Crystal record: Sr2AuAg (P4/mmm)

This crystal was modelled from Sr2PdAg (P4/mmm) by replacing Pd by Au.

r2SCAN: meta-GGA DFT (our DFT code), gave the structure
HSE06: hybrid DFT (our DFT code), relaxed for itself

Computing times, on virtual CPUs of a shared AMD EPYC server
Method | k-points | One run
r2SCAN (our DFT code) | 10×10×5 | 43 s on 1 CPU
TM (VASP) | 10×10×5 | not given
MS2 (GPAW) | 10×10×5 | not given
HISS (our DFT code) | 8×8×4 | 88 s on 4 CPUs
HSE06 (our DFT code) | 8×8×4 | 80 s on 4 CPUs
One run is the wall time to compute the 4-atom cell from scratch, at fixed geometry with those k-points, plus any analysis of its bands, orbitals and charges, which differs between methods.

The plasma energy is the unscreened one, from the bands' slopes on the Fermi surface, which was sampled on a fine grid of its own, and not on the k-mesh. It is not the plasmon's energy, which is shifted by transitions between bands. Among metals that have been measured, Drude fits to optical data mostly come within 10% of such values for simple and noble metals. They are up to about 40% lower for transition metals and their compounds, and lower still for strongly correlated ones. The mean over directions is a root mean square. Spin-orbit coupling can matter with Au: in tests on metals with 5d elements, it lowered the plasma energy by 5% typically and 17% at most. The resistivity is only the part that phonons cause in a perfect, ordered crystal, by the Boltzmann equation with harmonic phonons and no thermal expansion. In tests, half of 74 compounds measured 1.1 to 2 times r2SCAN's value, or 1.2 to 2.1 times PBEsol's, in part from their defects. A quarter measured more, carbides often several times as much, and a few about a third less than was computed. Spin-orbit coupling is left out, and can matter with Au: in tests with Ta, W, Re, Ir and Pt, leaving it out put the resistivity 4 to 36% low. The mean over directions is the inverse of the mean conductivity, and is near a polycrystal's value. HSE06 tends to make a metal's bands too wide and its moments too large, so a GGA is often nearer to measurement.

Method | Formation energy (eV/atom) | Volume per atom (Å³) | Resistivity from phonons at 300 K (mean over directions), in μΩ cm | Drude plasma energy (mean over directions), in eV
r2SCAN | −0.505 | 28.53 | 15.2 | 5.49
HSE06 | −0.442 | 29.91 | n/a | n/a

It has no band gap in r2SCAN. It has none in HISS or HSE06 either. Local-orbital LDA in the program SIESTA disagrees on the volume per atom, giving 26.06 Å³. LDA in the program VASP disagrees on the volume per atom, giving 26.12 Å³.

At 0 K, r2SCAN finds no imaginary vibration in a supercell of 128 atoms.

{"space_group": "P4/mmm (No. 123)", "abc_angstrom": [3.849, 3.849, 7.702], "angles": [90, 90, 90], "sites": [["Sr", "2g", 0, 0, 0.2409], ["Au", "1c", 0.5, 0.5, 0], ["Ag", "1d", 0.5, 0.5, 0.5]]}